Relaxed structures: Ti6GaPb

A uniaxial stress strained Ti6GaPb along [11-20]. Positive strain is tensile. The atoms and the rest of the lattice relaxed, so that the only stress is the imposed one.

Ti6GaPb (P-6m2), +1% uniaxial strain along [11-20], relaxed in PBE:
{"group": "Amm2", "cell": {"a": 4.735, "b": 5.914, "c": 10.069}, "sites": [["Ga", "2b", 0.5, 0, 0.6669], ["Pb", "2a", 0, 0, 0.3333], ["Ti", "2a", 0, 0, 0.8358], ["Ti", "2b", 0.5, 0, 0.1594], ["Ti", "4d", 0, 0.2451, 0.5861], ["Ti", "4e", 0.5, 0.2462, 0.9162]]}

Ti6GaPb (P-6m2), +2% uniaxial strain along [11-20], relaxed in PBE:
{"group": "Amm2", "cell": {"a": 4.727, "b": 5.972, "c": 10.011}, "sites": [["Ga", "2b", 0.5, 0, 0.6672], ["Pb", "2a", 0, 0, 0.3332], ["Ti", "2a", 0, 0, 0.8392], ["Ti", "2b", 0.5, 0, 0.1562], ["Ti", "4d", 0, 0.243, 0.5874], ["Ti", "4e", 0.5, 0.2474, 0.9147]]}

Ti6GaPb (P-6m2), +3% uniaxial strain along [11-20], relaxed in PBE:
{"group": "Amm2", "cell": {"a": 4.718, "b": 6.031, "c": 9.958}, "sites": [["Ga", "2b", 0.5, 0, 0.6676], ["Pb", "2a", 0, 0, 0.3327], ["Ti", "2a", 0, 0, 0.8425], ["Ti", "2b", 0.5, 0, 0.153], ["Ti", "4d", 0, 0.2405, 0.5884], ["Ti", "4e", 0.5, 0.2487, 0.9137]]}

Ti6GaPb (P-6m2), +3% uniaxial strain along [11-20], other dimensions held, relaxed in PBE:
{"group": "Amm2", "cell": {"a": 4.741, "b": 6.031, "c": 10.142}, "sites": [["Ga", "2b", 0.5, 0, 0.6673], ["Pb", "2a", 0, 0, 0.3332], ["Ti", "2a", 0, 0, 0.8387], ["Ti", "2b", 0.5, 0, 0.1564], ["Ti", "4d", 0, 0.2436, 0.5871], ["Ti", "4e", 0.5, 0.2463, 0.9152]]}
